Relaxed structures: Bi2O2Se

In Bi2O2Se, a fraction x of the Se atoms was replaced by Te. Every composition used one cell of 10 atoms with 2 of these sites, and the atoms and the lattice relaxed.

Bi2O2Se (I4/mmm), relaxed in rMS-RPBEl (VASP):
{"group": "I4/mmm", "cell": {"a": 3.915, "c": 12.339}, "sites": [["Bi", "4e", 0, 0, 0.3534], ["O", "4d", 0, 0.5, 0.25], ["Se", "2a", 0, 0, 0]]}

Bi4O4TeSe (Cmmm), relaxed in LDA (GPAW):
{"group": "Cmmm", "cell": {"a": 5.496, "b": 12.26, "c": 5.497}, "sites": [["Bi", "4i", 0, 0.3509, 0], ["Bi", "4j", 0, 0.1492, 0.5], ["O", "8m", 0.25, 0.25, 0.2506], ["Se", "2c", 0, 0.5, 0.5], ["Te", "2a", 0, 0, 0]]}

Bi4O4TeSe (Cmmm), relaxed in rMS-RPBEl (VASP):
{"group": "Cmmm", "cell": {"a": 5.602, "b": 12.594, "c": 5.604}, "sites": [["Bi", "4i", 0, 0.3502, 0], ["Bi", "4j", 0, 0.15, 0.5], ["O", "8m", 0.25, 0.25, 0.2506], ["Se", "2c", 0, 0.5, 0.5], ["Te", "2a", 0, 0, 0]]}

Bi2O2Te (Fmmm), relaxed in PBEsol (VASP):
{"group": "Fmmm", "cell": {"a": 5.611, "b": 5.612, "c": 12.632}, "sites": [["Bi", "8i", 0, 0, 0.3477], ["O", "8f", 0.25, 0.25, 0.25], ["Te", "4a", 0, 0, 0]]}

Bi2O2Te (started in Fmmm), relaxed in LDA (GPAW):
{"group": "I4/mmm", "cell": {"a": 3.928, "c": 12.496}, "sites": [["Bi", "4e", 0, 0, 0.3478], ["O", "4d", 0, 0.5, 0.25], ["Te", "2a", 0, 0, 0]]}

Bi2O2Te (started in Fmmm), relaxed in r2SCAN (VASP):
{"group": "I4/mmm", "cell": {"a": 3.992, "c": 12.795}, "sites": [["Bi", "4e", 0, 0, 0.3461], ["O", "4d", 0, 0.5, 0.25], ["Te", "2a", 0, 0, 0]]}

Bi2O2Te (Fmmm), relaxed in rMS-RPBEl (VASP):
{"group": "Fmmm", "cell": {"a": 5.659, "b": 5.663, "c": 12.817}, "sites": [["Bi", "8i", 0, 0, 0.3473], ["O", "8f", 0.25, 0.25, 0.25], ["Te", "4a", 0, 0, 0]]}
